Relaxed structures: PtPdNi2Ge4

In PtPdNi2Ge4, a fraction x of the Ge atoms was replaced by Si. Every composition used one cell of 8 atoms with 4 of these sites, and the atoms and the lattice relaxed.

PtPdNi2Ge4 (Pm), relaxed in r2SCAN (VASP):
{"group": "Pm", "cell": {"a": 5.514, "b": 3.556, "c": 6.048, "beta": 90.19}, "sites": [["Ge", "1a", 0.1714, 0, 0.4129], ["Ge", "1a", 0.7114, 0, 0.0816], ["Ge", "1b", 0.2909, 0.5, 0.9189], ["Ge", "1b", 0.8271, 0.5, 0.5867], ["Ni", "1a", 0.005, 0, 0.8061], ["Ni", "1b", 0.995, 0.5, 0.1935], ["Pd", "1b", 0.4988, 0.5, 0.3029], ["Pt", "1a", 0.5003, 0, 0.6972]]}

PtPdNi2Ge4 (Pm), relaxed in PBEsol (VASP):
{"group": "Pm", "cell": {"a": 5.495, "b": 3.551, "c": 5.986, "beta": 90.23}, "sites": [["Ge", "1a", 0.1705, 0, 0.4094], ["Ge", "1a", 0.7083, 0, 0.0837], ["Ge", "1b", 0.2934, 0.5, 0.9177], ["Ge", "1b", 0.8288, 0.5, 0.5893], ["Ni", "1a", 0.0069, 0, 0.8094], ["Ni", "1b", 0.993, 0.5, 0.1904], ["Pd", "1b", 0.497, 0.5, 0.306], ["Pt", "1a", 0.5022, 0, 0.6941]]}

PtPdNi2SiGe3 (Pm), relaxed in r2SCAN (VASP):
{"group": "Pm", "cell": {"a": 5.513, "b": 3.511, "c": 5.983, "beta": 90.37}, "sites": [["Ge", "1a", 0.171, 0, 0.4121], ["Ge", "1b", 0.2923, 0.5, 0.9214], ["Ge", "1b", 0.8327, 0.5, 0.587], ["Ni", "1a", 0.0008, 0, 0.8174], ["Ni", "1b", 0.9852, 0.5, 0.1853], ["Pd", "1b", 0.5065, 0.5, 0.2976], ["Pt", "1a", 0.505, 0, 0.7011], ["Si", "1a", 0.7065, 0, 0.0782]]}

PtPdNi2SiGe3 (Pm), relaxed in PBEsol (VASP):
{"group": "Pm", "cell": {"a": 5.495, "b": 3.504, "c": 5.929, "beta": 90.39}, "sites": [["Ge", "1a", 0.1707, 0, 0.4085], ["Ge", "1b", 0.2942, 0.5, 0.9204], ["Ge", "1b", 0.8341, 0.5, 0.5892], ["Ni", "1a", 0.0025, 0, 0.8196], ["Ni", "1b", 0.983, 0.5, 0.1833], ["Pd", "1b", 0.5047, 0.5, 0.3007], ["Pt", "1a", 0.5066, 0, 0.6981], ["Si", "1a", 0.7042, 0, 0.0802]]}

PtPdNi2Si2Ge2 (Pm), relaxed in r2SCAN (VASP):
{"group": "Pm", "cell": {"a": 5.435, "b": 3.489, "c": 5.967, "beta": 90.12}, "sites": [["Ge", "1a", 0.162, 0, 0.4166], ["Ge", "1a", 0.7082, 0, 0.0811], ["Ni", "1a", 0.0072, 0, 0.8048], ["Ni", "1b", 0.9985, 0.5, 0.1865], ["Pd", "1b", 0.4995, 0.5, 0.3066], ["Pt", "1a", 0.5015, 0, 0.7003], ["Si", "1b", 0.2951, 0.5, 0.9187], ["Si", "1b", 0.8279, 0.5, 0.5855]]}

PtPdNi2Si2Ge2 (Pm), relaxed in PBEsol (VASP):
{"group": "Pm", "cell": {"a": 5.414, "b": 3.487, "c": 5.914, "beta": 90.17}, "sites": [["Ge", "1a", 0.1616, 0, 0.4134], ["Ge", "1a", 0.7059, 0, 0.0833], ["Ni", "1a", 0.0094, 0, 0.8072], ["Ni", "1b", 0.9967, 0.5, 0.1842], ["Pd", "1b", 0.4974, 0.5, 0.3088], ["Pt", "1a", 0.5037, 0, 0.6974], ["Si", "1b", 0.2969, 0.5, 0.9174], ["Si", "1b", 0.8284, 0.5, 0.5882]]}

PtPdNi2Si3Ge (Pm), relaxed in r2SCAN (VASP):
{"group": "Pm", "cell": {"a": 5.42, "b": 3.449, "c": 5.905, "beta": 90.23}, "sites": [["Ge", "1a", 0.1608, 0, 0.4161], ["Ni", "1a", 0.0046, 0, 0.8139], ["Ni", "1b", 0.9891, 0.5, 0.1802], ["Pd", "1b", 0.5056, 0.5, 0.3007], ["Pt", "1a", 0.5056, 0, 0.7035], ["Si", "1a", 0.7037, 0, 0.0776], ["Si", "1b", 0.2977, 0.5, 0.9222], ["Si", "1b", 0.8329, 0.5, 0.5859]]}

PtPdNi2Si3Ge (Pm), relaxed in PBEsol (VASP):
{"group": "Pm", "cell": {"a": 5.4, "b": 3.446, "c": 5.858, "beta": 90.27}, "sites": [["Ge", "1a", 0.1609, 0, 0.413], ["Ni", "1a", 0.0065, 0, 0.8156], ["Ni", "1b", 0.9872, 0.5, 0.1786], ["Pd", "1b", 0.5038, 0.5, 0.303], ["Pt", "1a", 0.5075, 0, 0.7008], ["Si", "1a", 0.7021, 0, 0.0795], ["Si", "1b", 0.2989, 0.5, 0.9211], ["Si", "1b", 0.8331, 0.5, 0.5885]]}

PtPdNi2Si4 (Pm), relaxed in r2SCAN (VASP):
{"group": "Pm", "cell": {"a": 5.358, "b": 3.429, "c": 5.866, "beta": 90.42}, "sites": [["Ni", "1a", 0.0057, 0, 0.8096], ["Ni", "1b", 0.9943, 0.5, 0.1903], ["Pd", "1b", 0.4976, 0.5, 0.3024], ["Pt", "1a", 0.5017, 0, 0.6975], ["Si", "1a", 0.1593, 0, 0.4202], ["Si", "1a", 0.7041, 0, 0.0783], ["Si", "1b", 0.2987, 0.5, 0.9217], ["Si", "1b", 0.8387, 0.5, 0.5798]]}

PtPdNi2Si4 (Pm), relaxed in PBEsol (VASP):
{"group": "Pm", "cell": {"a": 5.338, "b": 3.428, "c": 5.823, "beta": 90.44}, "sites": [["Ni", "1a", 0.0073, 0, 0.8114], ["Ni", "1b", 0.9925, 0.5, 0.1886], ["Pd", "1b", 0.4956, 0.5, 0.3046], ["Pt", "1a", 0.5037, 0, 0.6953], ["Si", "1a", 0.1602, 0, 0.4168], ["Si", "1a", 0.7026, 0, 0.0804], ["Si", "1b", 0.2996, 0.5, 0.9205], ["Si", "1b", 0.8385, 0.5, 0.5823]]}
